Monoclinic Zr3PdPt3As4 from first principles

This crystal was built from Zr3Pt4Sb4 (I-42m) by replacing Sb by As, then replacing 25% of the Pt by Pd in an ordered pattern.

HSE06: hybrid DFT, gave the structure
r2SCAN: meta-GGA DFT, relaxed for itself
HISS: hybrid DFT, at the HSE06 geometry
PBEsol: plane-wave DFT, relaxed for itself

Computing times, on virtual CPUs of a shared AMD EPYC server
Method | k-points | One run
HSE06 | 5×5×5 | 3.2 min on 6 CPUs
PBEsol | 5×5×5 | 2.1 min on 1 CPU
r2SCAN | 5×5×5 | 3.1 min on 1 CPU
HISS | 3×3×3 | 2 min on 2 CPUs
One run is the wall time to compute the 11-atom cell from scratch, at fixed geometry with those k-points, plus any analysis of its bands, orbitals and charges, which differs between methods.

Spin-orbit coupling is left out of the properties listed below, though the crystal holds Pt. HISS is a doubly range-separated hybrid on PBE, with exact exchange only at middle range.

The crystal is monoclinic, Cm (No. 8), with a = 8.650 Å, b = 8.661 Å, c = 7.372 Å, β = 125.5°. Its sites are Zr 2a (0.996, 0, 0.997), 4b (0.001, 0.253, 0.502); As 4b (0.253, 0.247, 0.999), 2a (0.742, 0, 0.483), 2a (0.257, 0, 0.514); Pd 2a (0.625, 0, 0.751); Pt 4b (0.129, 0.244, 0.256), 2a (0.115, 0, 0.741).

Band gap (eV): HSE06 gives 1.24, r2SCAN gives 0.86, HISS gives 1.35, PBEsol gives 0.61
Formation energy (eV/atom): HSE06 gives −1.004, r2SCAN gives −0.912, PBEsol gives −0.790
Volume per atom (Å³): HSE06 gives 20.44, r2SCAN gives 20.69, PBEsol gives 20.27
Harmonic-mean electron mass (m_e): r2SCAN gives 0.349, PBEsol gives 0.279
Harmonic-mean hole mass (m_e): r2SCAN gives 0.32, PBEsol gives 0.33

In HSE06 the gap is nearly direct. The machine-learned potential PET-MAD-S 1.6 has no result, as it relaxes the crystal to another structure.